Relaxed structures: TiSi2

The amount of Ge in TiSi2 was varied, by putting it in place of one Si atom (next to 4 Si and 4 Ti) in cells of 30, 12 and 6 atoms. In each cell the atoms and the lattice relaxed.

Ge substituting for Si (next to 4 Si and 4 Ti) in TiSi2 (Cmcm), 5% Ge, relaxed in PBE (VASP):
30
Lattice="1.7768 -6.8054 3.5851 -1.7768 -6.8054 -3.5851 7.1075 0 -3.5853" pbc="T T T"
Si 5.342 -10.208 -4.492
Si 3.558 -7.608 -4.482
Ti 5.329 -5.399 -4.482
Si 5.331 -12.813 -2.689
Si 3.587 -10.21 -2.715
Si 7.074 -10.21 -2.663
Ti 1.779 -8.201 -2.702
Ti 5.331 -8.212 -2.689
Si -0.001 -6.01 -2.69
Si 3.557 -6.003 -2.689
Si 7.105 -6.003 -2.689
Si 1.802 -3.402 -2.655
Si 5.331 -3.404 -2.689
Ti 3.555 -1.409 -2.686
Ti 7.106 -1.409 -2.692
Ti -0.013 -12.214 -0.897
Ti 3.567 -12.214 -0.895
Ge 1.777 -10.207 -0.896
Si 5.319 -10.208 -0.886
Si -0.002 -7.6 -0.897
Si 3.556 -7.6 -0.896
Si 7.104 -7.608 -0.896
Ti 1.777 -5.399 -0.896
Ti 5.333 -5.399 -0.896
Si -0.011 -3.401 -0.907
Si 3.565 -3.401 -0.885
Si 1.777 -0.8 -0.896
Ti 1.775 -8.201 0.909
Si 3.555 -6.01 0.897
Si 1.751 -3.402 0.863

Ge substituting for Si (next to 4 Si and 4 Ti) in TiSi2 (Cmcm), 12.5% Ge, relaxed in PBE (VASP):
12
Lattice="-3.5654 -0.0006 -3.5954 3.5654 0.0006 -3.5954 -1.7838 -6.8372 0" pbc="T T T"
Si -1.783 -3.423 -6.292
Ti -0.001 -1.404 -6.275
Ti -1.769 -5.433 -4.494
Si -0.001 -3.415 -4.494
Si -1.787 -0.794 -4.494
Si 1.785 -0.797 -4.494
Si -3.566 -6.041 -2.697
Si 0 -6.041 -2.696
Si -1.783 -3.423 -2.697
Ti -0.001 -1.404 -2.713
Ti -1.797 -5.434 -0.899
Ge 0 -3.413 -0.899

Ge substituting for Si (next to 4 Si and 4 Ti) in TiSi2 (Cmcm), 25% Ge, relaxed in PBE (VASP):
6
Lattice="3.5868 0 0 0 0 3.6153 1.7934 -6.8782 0" pbc="T T T"
Si 3.587 -6.088 0.904
Si 1.793 -3.44 0.904
Ti 3.587 -1.404 0.904
Ti 1.793 -5.474 2.711
Ge 3.587 -3.438 2.711
Si 1.793 -0.79 2.711
